Relaxed structures: Ti4SiC2As

In Ti4SiC2As, every Ti atom was replaced by Hf or Ta. Each began in the structure of Ti4SiC2As, and the atoms and the lattice relaxed within its symmetry.

Ti4SiC2As (P-6m2), relaxed in vdW-DF2 (VASP):
{"group": "P-6m2", "cell": {"a": 3.211, "c": 12.546}, "sites": [["As", "1d", "1/3", "2/3", 0.5], ["C", "2i", "2/3", "1/3", 0.2535], ["Si", "1a", 0, 0, 0], ["Ti", "2g", 0, 0, 0.3457], ["Ti", "2h", "1/3", "2/3", 0.1606]]}

Ti4SiC2As (P-6m2), relaxed in LDA (Quantum ESPRESSO):
{"group": "P-6m2", "cell": {"a": 3.066, "c": 12.258}, "sites": [["As", "1d", "1/3", "2/3", 0.5], ["C", "2i", "2/3", "1/3", 0.2539], ["Si", "1a", 0, 0, 0], ["Ti", "2g", 0, 0, 0.3469], ["Ti", "2h", "1/3", "2/3", 0.1608]]}

Ti4SiC2As (P-6m2), relaxed in r2SCAN+SOC (our DFT code):
{"group": "P-6m2", "cell": {"a": 3.13, "c": 12.34}, "sites": [["As", "1d", "1/3", "2/3", 0.5], ["C", "2i", "2/3", "1/3", 0.2551], ["Si", "1a", 0, 0, 0], ["Ti", "2g", 0, 0, 0.3481], ["Ti", "2h", "1/3", "2/3", 0.1616]]}

Ti4SiC2As (P-6m2), relaxed in HSE06 (our DFT code):
{"group": "P-6m2", "cell": {"a": 3.108, "c": 12.299}, "sites": [["As", "1d", "1/3", "2/3", 0.5], ["C", "2i", "2/3", "1/3", 0.2553], ["Si", "1a", 0, 0, 0], ["Ti", "2g", 0, 0, 0.3483], ["Ti", "2h", "1/3", "2/3", 0.1623]]}

Ti4SiC2As (P-6m2), relaxed in HISS+SOC (our DFT code):
{"group": "P-6m2", "cell": {"a": 3.1, "c": 12.222}, "sites": [["As", "1d", "1/3", "2/3", 0.5], ["C", "2i", "2/3", "1/3", 0.2557], ["Si", "1a", 0, 0, 0], ["Ti", "2g", 0, 0, 0.3489], ["Ti", "2h", "1/3", "2/3", 0.1624]]}

Ti4SiC2As (P-6m2), relaxed in rev-vdW-DF2 (CP2K):
{"group": "P-6m2", "cell": {"a": 3.12, "c": 12.418}, "sites": [["As", "1d", "1/3", "2/3", 0.5], ["C", "2i", "2/3", "1/3", 0.2536], ["Si", "1a", 0, 0, 0], ["Ti", "2g", 0, 0, 0.3461], ["Ti", "2h", "1/3", "2/3", 0.1609]]}

Hf4SiC2As (P-6m2), relaxed in PBEsol (our DFT code):
{"group": "P-6m2", "cell": {"a": 3.314, "c": 12.865}, "sites": [["As", "1d", "1/3", "2/3", 0.5], ["C", "2i", "2/3", "1/3", 0.2552], ["Hf", "2g", 0, 0, 0.3514], ["Hf", "2h", "1/3", "2/3", 0.1583], ["Si", "1a", 0, 0, 0]]}

Hf4SiC2As (P-6m2), relaxed in vdW-DF2 (VASP):
{"group": "P-6m2", "cell": {"a": 3.444, "c": 13.022}, "sites": [["As", "1d", "1/3", "2/3", 0.5], ["C", "2i", "2/3", "1/3", 0.2547], ["Hf", "2g", 0, 0, 0.3509], ["Hf", "2h", "1/3", "2/3", 0.1573], ["Si", "1a", 0, 0, 0]]}

Hf4SiC2As (P-6m2), relaxed in r2SCAN+SOC (our DFT code):
{"group": "P-6m2", "cell": {"a": 3.357, "c": 12.804}, "sites": [["As", "1d", "1/3", "2/3", 0.5], ["C", "2i", "2/3", "1/3", 0.256], ["Hf", "2g", 0, 0, 0.3528], ["Hf", "2h", "1/3", "2/3", 0.1582], ["Si", "1a", 0, 0, 0]]}

Hf4SiC2As (P-6m2), relaxed in HSE06 (our DFT code):
{"group": "P-6m2", "cell": {"a": 3.354, "c": 12.841}, "sites": [["As", "1d", "1/3", "2/3", 0.5], ["C", "2i", "2/3", "1/3", 0.2562], ["Hf", "2g", 0, 0, 0.3528], ["Hf", "2h", "1/3", "2/3", 0.1589], ["Si", "1a", 0, 0, 0]]}

Hf4SiC2As (P-6m2), relaxed in rev-vdW-DF2 (CP2K):
{"group": "P-6m2", "cell": {"a": 3.337, "c": 12.865}, "sites": [["As", "1d", "1/3", "2/3", 0.5], ["C", "2i", "2/3", "1/3", 0.2551], ["Hf", "2g", 0, 0, 0.3508], ["Hf", "2h", "1/3", "2/3", 0.1582], ["Si", "1a", 0, 0, 0]]}

Ta4SiC2As (P-6m2), relaxed in PBEsol (our DFT code):
{"group": "P-6m2", "cell": {"a": 3.256, "c": 11.976}, "sites": [["As", "1d", "1/3", "2/3", 0.5], ["C", "2i", "2/3", "1/3", 0.2495], ["Si", "1a", 0, 0, 0], ["Ta", "2g", 0, 0, 0.345], ["Ta", "2h", "1/3", "2/3", 0.1534]]}

Ta4SiC2As (P-6m2), relaxed in vdW-DF2 (VASP):
{"group": "P-6m2", "cell": {"a": 3.381, "c": 12.157}, "sites": [["As", "1d", "1/3", "2/3", 0.5], ["C", "2i", "2/3", "1/3", 0.2483], ["Si", "1a", 0, 0, 0], ["Ta", "2g", 0, 0, 0.3424], ["Ta", "2h", "1/3", "2/3", 0.1513]]}

Ta4SiC2As (P-6m2), relaxed in LDA (Quantum ESPRESSO):
{"group": "P-6m2", "cell": {"a": 3.233, "c": 11.867}, "sites": [["As", "1d", "1/3", "2/3", 0.5], ["C", "2i", "2/3", "1/3", 0.2496], ["Si", "1a", 0, 0, 0], ["Ta", "2g", 0, 0, 0.3452], ["Ta", "2h", "1/3", "2/3", 0.1536]]}

Ta4SiC2As (P-6m2), relaxed in r2SCAN+SOC (our DFT code):
{"group": "P-6m2", "cell": {"a": 3.286, "c": 11.936}, "sites": [["As", "1d", "1/3", "2/3", 0.5], ["C", "2i", "2/3", "1/3", 0.2495], ["Si", "1a", 0, 0, 0], ["Ta", "2g", 0, 0, 0.3449], ["Ta", "2h", "1/3", "2/3", 0.1529]]}

Ta4SiC2As (P-6m2), relaxed in HSE06 (our DFT code):
{"group": "P-6m2", "cell": {"a": 3.277, "c": 11.924}, "sites": [["As", "1d", "1/3", "2/3", 0.5], ["C", "2i", "2/3", "1/3", 0.2494], ["Si", "1a", 0, 0, 0], ["Ta", "2g", 0, 0, 0.345], ["Ta", "2h", "1/3", "2/3", 0.1534]]}

Ta4SiC2As (P-6m2), relaxed in HISS+SOC (our DFT code):
{"group": "P-6m2", "cell": {"a": 3.266, "c": 11.879}, "sites": [["As", "1d", "1/3", "2/3", 0.5], ["C", "2i", "2/3", "1/3", 0.2496], ["Si", "1a", 0, 0, 0], ["Ta", "2g", 0, 0, 0.3452], ["Ta", "2h", "1/3", "2/3", 0.1537]]}

Ta4SiC2As (P-6m2), relaxed in rev-vdW-DF2 (CP2K):
{"group": "P-6m2", "cell": {"a": 3.28, "c": 12.014}, "sites": [["As", "1d", "1/3", "2/3", 0.5], ["C", "2i", "2/3", "1/3", 0.2492], ["Si", "1a", 0, 0, 0], ["Ta", "2g", 0, 0, 0.344], ["Ta", "2h", "1/3", "2/3", 0.1533]]}

Hf4SiC2As (P-6m2), held on the lattice of Ti4SiC2As, relaxed in r2SCAN (our DFT code):
{"group": "P-6m2", "cell": {"a": 3.13, "c": 12.34}, "sites": [["As", "1d", "1/3", "2/3", 0.5], ["C", "2i", "2/3", "1/3", 0.2532], ["Hf", "2g", 0, 0, 0.3518], ["Hf", "2h", "1/3", "2/3", 0.1532], ["Si", "1a", 0, 0, 0]]}

Hf4SiC2As (P-6m2), held on the lattice of Ti4SiC2As, relaxed in PBEsol (our DFT code):
{"group": "P-6m2", "cell": {"a": 3.089, "c": 12.359}, "sites": [["As", "1d", "1/3", "2/3", 0.5], ["C", "2i", "2/3", "1/3", 0.2522], ["Hf", "2g", 0, 0, 0.3507], ["Hf", "2h", "1/3", "2/3", 0.1529], ["Si", "1a", 0, 0, 0]]}

Hf4SiC2As (P-6m2), held on the lattice of Ti4SiC2As, relaxed in vdW-DF2 (VASP):
{"group": "P-6m2", "cell": {"a": 3.211, "c": 12.546}, "sites": [["As", "1d", "1/3", "2/3", 0.5], ["C", "2i", "2/3", "1/3", 0.2524], ["Hf", "2g", 0, 0, 0.3505], ["Hf", "2h", "1/3", "2/3", 0.1525], ["Si", "1a", 0, 0, 0]]}

Hf4SiC2As (P-6m2), held on the lattice of Ti4SiC2As, relaxed in r2SCAN+SOC (our DFT code):
{"group": "P-6m2", "cell": {"a": 3.13, "c": 12.34}, "sites": [["As", "1d", "1/3", "2/3", 0.5], ["C", "2i", "2/3", "1/3", 0.2532], ["Hf", "2g", 0, 0, 0.3517], ["Hf", "2h", "1/3", "2/3", 0.1532], ["Si", "1a", 0, 0, 0]]}

Hf4SiC2As (P-6m2), held on the lattice of Ti4SiC2As, relaxed in HSE06 (our DFT code):
{"group": "P-6m2", "cell": {"a": 3.108, "c": 12.299}, "sites": [["As", "1d", "1/3", "2/3", 0.5], ["C", "2i", "2/3", "1/3", 0.253], ["Hf", "2g", 0, 0, 0.3518], ["Hf", "2h", "1/3", "2/3", 0.1532], ["Si", "1a", 0, 0, 0]]}

Hf4SiC2As (P-6m2), held on the lattice of Ti4SiC2As, relaxed in rev-vdW-DF2 (CP2K):
{"group": "P-6m2", "cell": {"a": 3.12, "c": 12.42}, "sites": [["As", "1d", "1/3", "2/3", 0.5], ["C", "2i", "2/3", "1/3", 0.2524], ["Hf", "2g", 0, 0, 0.3501], ["Hf", "2h", "1/3", "2/3", 0.1534], ["Si", "1a", 0, 0, 0]]}
